Crystal record: TiTa2NbS8 (P2/m)

This crystal was derived from HfTa2VS8 (P2/m; itself made from HfS2 by substitution) by replacing Hf by Ti, then replacing V by Nb.

The geometry is from r2SCAN+D3(BJ) (500 eV cutoff) under symmetry constraints. Values from the hybrid HSE06+D3(BJ) and rVV10 follow a separate relaxation.

Computing times, on virtual CPUs of a shared AMD EPYC server
Method | k-points | One run
r2SCAN+D3(BJ) | 6×10×3 | 1.7 min on 1 CPU
rVV10 | 6×10×3 | 66 s on 1 CPU
r2SCAN+D3(BJ)-ATM | 6×10×3 | 57 s on 1 CPU
HSE06+D3(BJ) | 6×10×3 | 66 s on 6 CPUs
One run is the wall time to compute the 12-atom cell from scratch, at fixed geometry with those k-points, plus any analysis of its bands, orbitals and charges, which differs between methods.

The formation energy's elemental references include the S8 molecule. HSE06+D3(BJ): In tests on layered crystals, this functional made a layer's own lattice about 1% too small, and put the layers about 3% too close. HSE06+D3(BJ) tends to make a metal's bands too wide and its moments too large, so a GGA is often nearer to measurement. The density of states is a broadened average over interpolated bands, and can be 20% or more from the value at the Fermi level itself.

data_TiTa2NbS8
_symmetry_space_group_name_H-M 'P2/m'
_symmetry_Int_Tables_number 10
_cell_length_a 5.847
_cell_length_b 3.374
_cell_length_c 11.728
_cell_angle_alpha 90
_cell_angle_beta 90.06
_cell_angle_gamma 90
loop_
_atom_site_label
_atom_site_fract_x
_atom_site_fract_y
_atom_site_fract_z
S1 0.1648 0.5 0.1239
S2 0.1693 0.5 0.6295
S3 0.6694 0 0.1264
S4 0.3355 0 0.3707
Nb1 0 0 0.5
Ti1 0 0 0
Ta1 0.5 0.5 0.5
Ta2 0.5 0.5 0

At 0 K, rVV10 finds no imaginary vibration at the zone centre.

Property | Method and value
Formation energy (eV/atom) | r2SCAN+D3(BJ) gives −1.355, HSE06+D3(BJ) gives −1.334, rVV10 gives −1.228
Volume per atom (Å³) | r2SCAN+D3(BJ) gives 19.28, HSE06+D3(BJ) gives 17.87, rVV10 gives 19.86
Bulk modulus (GPa) | r2SCAN+D3(BJ) gives 48, rVV10 gives 47
Density of states within 0.4 eV of E_F (states/eV per atom) | r2SCAN+D3(BJ) gives 0.47, HSE06+D3(BJ) gives 0.35, rVV10 gives 0.51
Shear modulus (GPa) | r2SCAN+D3(BJ) gives 34, rVV10 gives 31

It has no band gap in r2SCAN+D3(BJ). It has none in HSE06+D3(BJ) either.